Relaxed structures: Sr3Ca5

In Sr3Ca5, one Ca atom in 20 (site 2 of 3) was replaced by Na, La or Hf. All runs used one cell of 32 atoms, in which the atoms and the lattice relaxed.

Na substituting for Ca (site 2 of 3) in Sr3Ca5 (Cmmm), 1 in 20, relaxed in r2SCAN:
{"group": "C2/m", "cell": {"a": 22.992, "b": 11.454, "c": 16.328, "beta": 134.64}, "sites": [["Ca", "2a", 0, 0, 0], ["Ca", "2b", 0, 0.5, 0], ["Ca", "2d", 0, 0.5, 0.5], ["Ca", "4i", 0.2482, 0.5, 0.2477], ["Ca", "4i", 0.2489, 0.5, 0.5003], ["Ca", "4i", 0.249, 0.5, 0.7488], ["Ca", "4i", 0.2494, 0.5, 0.9988], ["Ca", "8j", 0.1282, 0.2496, 0.2516], ["Ca", "8j", 0.1288, 0.2501, 0.7524], ["Na", "2c", 0, 0, 0.5], ["Sr", "4i", 0.0003, 0.5, 0.2512], ["Sr", "4i", 0.0004, 0, 0.7502], ["Sr", "8j", 0.1259, 0.2471, 0.5044], ["Sr", "8j", 0.1266, 0.2497, 0.0038]]}

Na substituting for Ca (site 2 of 3) in Sr3Ca5 (Cmmm), 1 in 20, relaxed in PBEsol:
{"group": "C2/m", "cell": {"a": 22.443, "b": 11.188, "c": 15.953, "beta": 134.66}, "sites": [["Ca", "2b", 0, 0.5, 0], ["Ca", "2c", 0, 0, 0.5], ["Ca", "2d", 0, 0.5, 0.5], ["Ca", "4i", 0.2484, 0.5, 0.7481], ["Ca", "4i", 0.2491, 0.5, 0.0003], ["Ca", "4i", 0.2491, 0.5, 0.249], ["Ca", "4i", 0.2495, 0.5, 0.4989], ["Ca", "8j", 0.1277, 0.2497, 0.7514], ["Ca", "8j", 0.1282, 0.2502, 0.2522], ["Na", "2a", 0, 0, 0], ["Sr", "4i", 0.0002, 0.5, 0.751], ["Sr", "4i", 0.0004, 0, 0.2504], ["Sr", "8j", 0.1261, 0.2476, 0.0042], ["Sr", "8j", 0.1267, 0.2497, 0.5038]]}

La substituting for Ca (site 2 of 3) in Sr3Ca5 (Cmmm), 1 in 20, relaxed in r2SCAN:
{"group": "C2/m", "cell": {"a": 23.083, "b": 11.437, "c": 16.341, "beta": 134.93}, "sites": [["Ca", "2b", 0, 0.5, 0], ["Ca", "2c", 0, 0, 0.5], ["Ca", "2d", 0, 0.5, 0.5], ["Ca", "4i", 0.0001, 0, 0.2488], ["Ca", "4i", 0.0002, 0.5, 0.7502], ["Ca", "4i", 0.2496, 0.5, 0.4992], ["Ca", "4i", 0.2497, 0.5, 0], ["Ca", "8j", 0.1225, 0.2492, 0.2492], ["Ca", "8j", 0.1228, 0.2499, 0.7504], ["La", "2a", 0, 0, 0], ["Sr", "4i", 0.2493, 0, 0.2495], ["Sr", "4i", 0.2497, 0, 0.75], ["Sr", "8j", 0.1224, 0.2494, 0.996], ["Sr", "8j", 0.1227, 0.2499, 0.4955]]}

La substituting for Ca (site 2 of 3) in Sr3Ca5 (Cmmm), 1 in 20, relaxed in PBEsol:
{"group": "C2/m", "cell": {"a": 22.521, "b": 11.18, "c": 15.92, "beta": 134.88}, "sites": [["Ca", "2b", 0, 0.5, 0], ["Ca", "2c", 0, 0, 0.5], ["Ca", "2d", 0, 0.5, 0.5], ["Ca", "4i", 0, 0, 0.7519], ["Ca", "4i", 0.0002, 0.5, 0.7505], ["Ca", "4i", 0.2491, 0.5, 0.4983], ["Ca", "4i", 0.2492, 0.5, 0], ["Ca", "8j", 0.1223, 0.2481, 0.2481], ["Ca", "8j", 0.1231, 0.2498, 0.7502], ["La", "2a", 0, 0, 0], ["Sr", "4i", 0.2489, 0, 0.2489], ["Sr", "4i", 0.2499, 0, 0.7501], ["Sr", "8j", 0.1225, 0.2486, 0.9961], ["Sr", "8j", 0.1229, 0.2499, 0.4955]]}

Hf substituting for Ca (site 2 of 3) in Sr3Ca5 (Cmmm), 1 in 20, relaxed in r2SCAN:
{"group": "C2/m", "cell": {"a": 23.033, "b": 11.177, "c": 16.306, "beta": 134.85}, "sites": [["Ca", "2b", 0, 0.5, 0], ["Ca", "2c", 0, 0, 0.5], ["Ca", "2d", 0, 0.5, 0.5], ["Ca", "4i", 0.0003, 0, 0.2443], ["Ca", "4i", 0.0004, 0.5, 0.7545], ["Ca", "4i", 0.2453, 0.5, 0.4913], ["Ca", "4i", 0.2454, 0.5, 0.9991], ["Ca", "8j", 0.1178, 0.2351, 0.2399], ["Ca", "8j", 0.1232, 0.2498, 0.7519], ["Hf", "2a", 0, 0, 0], ["Sr", "4i", 0.2452, 0, 0.2457], ["Sr", "4i", 0.2469, 0.5, 0.2465], ["Sr", "8j", 0.118, 0.236, 0.9965], ["Sr", "8j", 0.1231, 0.2498, 0.495]]}

Hf substituting for Ca (site 2 of 3) in Sr3Ca5 (Cmmm), 1 in 20, relaxed in PBEsol:
{"group": "C2/m", "cell": {"a": 22.386, "b": 11.011, "c": 15.865, "beta": 134.86}, "sites": [["Ca", "2b", 0, 0.5, 0], ["Ca", "2c", 0, 0, 0.5], ["Ca", "2d", 0, 0.5, 0.5], ["Ca", "4i", 0.0004, 0.5, 0.7541], ["Ca", "4i", 0.0005, 0, 0.2432], ["Ca", "4i", 0.2457, 0.5, 0.492], ["Ca", "4i", 0.2459, 0.5, 0.9993], ["Ca", "8j", 0.1182, 0.2363, 0.2399], ["Ca", "8j", 0.1238, 0.2499, 0.752], ["Hf", "2a", 0, 0, 0], ["Sr", "4i", 0.244, 0, 0.2447], ["Sr", "4i", 0.2471, 0.5, 0.2467], ["Sr", "8j", 0.1183, 0.2373, 0.9965], ["Sr", "8j", 0.1233, 0.2498, 0.4952]]}
